Computed properties of SrMn2F6 (C2/m)

The starting structure is a calculated one from the Alexandria database (agm003504874).

Structure relaxed by HSE06 in our DFT code. Relaxed separately: r2SCAN (our DFT code) and the machine-learned potential CHGNet 0.3.0.

Computing times, on virtual CPUs of a shared AMD EPYC server
Method | k-points | One run
HSE06 (our DFT code) | 6×6×4 | 82 s on 4 CPUs
HSE06 (VASP) | 4×4×2 | not given
r2SCAN (our DFT code) | 6×6×4 | 71 s on 1 CPU
r2SCAN+rVV10 (our DFT code) | 6×6×4 | 38 s on 1 CPU
HSEsol (our DFT code) | 4×4×2 | 74 s on 1 CPU
CHGNet 0.3.0 | n/a | under 1 s on 1 CPU
PBEsol+DMFT (w2dynamics) | 10×10×10 | not given
One run is the wall time to compute the 9-atom cell from scratch, at fixed geometry with those k-points, plus any analysis of its bands, orbitals and charges, which differs between methods. Semilocal runs correct the energies, forces and stresses of HSE06 (VASP) for a coarse k-mesh, and a single run's time leaves them out. DMFT's k-points and times are for primitive cells, which can have fewer atoms, and one run covers its bands and all the iterations of its loop.

The formation energy's elemental references include antiferromagnetic fcc Mn. Bulk SrMn2F6 was computed with parallel spins. At its relaxed geometry under PBEsol, the lower of two antiparallel starts ends about 25 meV per magnetic atom lower, so the moment, gap and stability given are not the ground state's.

Monoclinic, C2/m (No. 12), with a = 10.828 Å, b = 4.090 Å, c = 7.511 Å, β = 119.9°
F 4i (0.0174, 0, 0.688), 4i (0.2743, 0, 0.403), 4i (0.6488, 0, 0.110)
Mn 4i (0.1743, 0, 0.603)
Sr 2a (0, 0, 0)

Sr has 8 F at 2.45 to 3.01 Å; Mn has 6 F at 2.05 to 2.25 Å.

Property | Method and value
Band gap (eV) | HSE06 gives 4.49, r2SCAN gives 2.61
Formation energy (eV/atom) | HSE06 gives −3.280, r2SCAN gives −3.313
Spin moment per atom (μB) | HSE06 gives 1.11, r2SCAN gives 1.11
Volume per atom (Å³) | HSE06 gives 16.02, r2SCAN gives 15.72, CHGNet 0.3.0 gives 16.53
Bulk modulus (GPa) | CHGNet 0.3.0 gives 39
Harmonic-mean electron mass (m_e) | r2SCAN gives 0.575

In HSE06 the valence edge is mainly Mn d and F p; the conduction edge is mainly Mn s and F s. Dynamical mean-field theory (PBEsol+DMFT in w2dynamics; U = 6.8 eV and J = 0.76 eV on Mn d; a static U of 12 eV on F p) describes the paramagnet at 600 K. Such results depend on U and J, and a gap is typically 0.6 eV off. The paramagnet is an insulator, whose gap is set by a wide band with few states. It has a gap of about 6.3 eV and unscreened d moments of up to 4.9 μB.

At 0 K, PBEsol in our DFT code finds no imaginary vibration at the zone centre, though CHGNet 0.3.0 finds it unstable, with imaginary vibration in a supercell of 72 atoms (down to 48i cm⁻¹).